Computed properties of MoPAs (Cmc21)

The starting structure is that of WP2 (Cmc2_1), with W replaced by Mo and half of the P replaced by As in one ordered arrangement.

Structure relaxed by r2SCAN in the program VASP. Relaxed separately: the machine-learned potential PET-OMAD-S.

Computing times, on virtual CPUs of a shared server
Method | k-points | One run
r2SCAN (VASP) | 13×13×8 | not given
r2SCAN (GPAW) | 13×13×8 | 9.9 min on 8 CPUs
PET-OMAD-S | n/a | under 1 s on 1 CPU
One run is the wall time to compute the 6-atom cell from scratch, at fixed geometry with those k-points, plus any analysis of its bands, orbitals and charges, which differs between methods.

The density of states is a broadened average over interpolated bands, and can be 20% or more from the value at the Fermi level itself. The formation energy's elemental references include orthorhombic P.

{"space_group": "Cmc21 (No. 36)", "abc_angstrom": [3.202, 11.514, 5.155], "angles": [90, 90, 90], "sites": [["P", "4a", 0, 0.0648, 0.8752], ["As", "4a", 0, 0.2008, 0.1996], ["Mo", "4a", 0, 0.4115, 0.0082]]}

Property | r2SCAN | PET-OMAD-S
Formation energy (eV/atom) | −0.433 | −0.478
Volume per atom (Å³) | 15.84 | 15.46
Bulk modulus (GPa) | n/a | 165
Density of states at E_F (states/eV per atom) | 0.16 | n/a

It has no band gap in r2SCAN, and the states at the Fermi level are mainly Mo d.

At 0 K, PET-OMAD-S finds no imaginary vibration in a supercell of 48 atoms.